Relaxed structures: AgCuS

In AgCuS, one Cu atom in 8 was replaced by Ni, Zn or Cd. All runs used one cell of 24 atoms, in which the atoms and the lattice relaxed.

Ni substituting for Cu in AgCuS (Cmcm), 1 in 8, spin-polarized, relaxed in PBE (VASP):
{"group": "Fmm2", "cell": {"a": 7.754, "b": 17.171, "c": 13.732}, "sites": [["Ag", "8c", 0, 0.1239, 0.6071], ["Ag", "8c", 0, 0.1243, 0.1135], ["Ag", "16e", 0.2267, 0.1248, 0.3614], ["Cu", "4a", 0, 0, 0.8571], ["Cu", "8b", 0.25, 0.25, 0.1101], ["Cu", "8c", 0, 0.2446, 0.8602], ["Cu", "8d", 0.2468, 0, 0.6093], ["Ni", "4a", 0, 0, 0.3569], ["S", "4a", 0, 0, 0.0243], ["S", "4a", 0, 0, 0.5182], ["S", "8b", 0.25, 0.25, 0.4452], ["S", "8c", 0, 0.248, 0.6947], ["S", "8d", 0.2462, 0, 0.2751]]}

Zn substituting for Cu in AgCuS (Cmcm), 1 in 8, relaxed in PBE (VASP):
{"group": "Fmm2", "cell": {"a": 7.873, "b": 17.456, "c": 13.814}, "sites": [["Ag", "8c", 0, 0.1259, 0.6172], ["Ag", "8c", 0, 0.1265, 0.1033], ["Ag", "16e", 0.2099, 0.1291, 0.8525], ["Cu", "4a", 0, 0, 0.8643], ["Cu", "8b", 0.25, 0.25, 0.1086], ["Cu", "8c", 0, 0.2417, 0.3595], ["Cu", "8d", 0.2454, 0, 0.1125], ["S", "4a", 0, 0, 0.0277], ["S", "4a", 0, 0, 0.5344], ["S", "8b", 0.25, 0.25, 0.443], ["S", "8c", 0, 0.2467, 0.1933], ["S", "8d", 0.2494, 0, 0.7779], ["Zn", "4a", 0, 0, 0.3655]]}

Cd substituting for Cu in AgCuS (Cmcm), 1 in 8, relaxed in PBE (VASP):
{"group": "Fmm2", "cell": {"a": 7.975, "b": 17.289, "c": 14.017}, "sites": [["Ag", "8c", 0, 0.126, 0.6269], ["Ag", "8c", 0, 0.1267, 0.1002], ["Ag", "16e", 0.2106, 0.1301, 0.8491], ["Cd", "4a", 0, 0, 0.368], ["Cu", "4a", 0, 0, 0.8631], ["Cu", "8b", 0.25, 0.25, 0.1096], ["Cu", "8c", 0, 0.2402, 0.3612], ["Cu", "8d", 0.2384, 0, 0.1097], ["S", "4a", 0, 0, 0.0238], ["S", "4a", 0, 0, 0.5458], ["S", "8b", 0.25, 0.25, 0.4437], ["S", "8c", 0, 0.2443, 0.1949], ["S", "8d", 0.2359, 0, 0.7715]]}
